MgPdZn (Imma)

This crystal was modelled from MgNiZn (Imma; itself made from MgCu2 by substitution) by replacing Ni by Pd.

How was it computed?
Structure relaxed by PBEsol in the program VASP. Relaxed separately: the machine-learned potential SevenNet-l3i5.

Computing times, on virtual CPUs of a shared server
Method | k-points | One run
PBEsol (VASP) | 11×11×11 | 4.1 min on 1 CPU
SevenNet-l3i5 | n/a | under 1 s on 1 CPU
One run is the wall time to compute the 6-atom cell from scratch, at fixed geometry with those k-points, plus any analysis of its bands, orbitals and charges, which differs between methods.

The density of states is a broadened average over interpolated bands, and can be 20% or more from the value at the Fermi level itself.

Where are the atoms?
The crystal is orthorhombic (Imma). Its primitive cell in POSCAR format:
MgPdZn
1.0
-2.4813 2.74 3.5153
2.4813 -2.74 3.5153
2.4813 2.74 -3.5153
Mg Pd Zn
2 2 2
Direct
0.1186 0.3686 0.75
0.8814 0.6314 0.25
0 0 0
0.5 0 0.5
0.5 0.5 0.5
0.5 0 0

What does the calculation predict?
Formation energy (eV/atom): PBEsol gives −0.529, SevenNet-l3i5 gives −0.552
Volume per atom (Å³): PBEsol gives 15.93, SevenNet-l3i5 gives 16.65
Bulk modulus (GPa): SevenNet-l3i5 gives 103
Density of states at E_F (states/eV per atom): PBEsol gives 0.32

It has no band gap in PBEsol.

What is known of its stability?
At 0 K, SevenNet-l3i5 finds no imaginary vibration in a supercell of 48 atoms.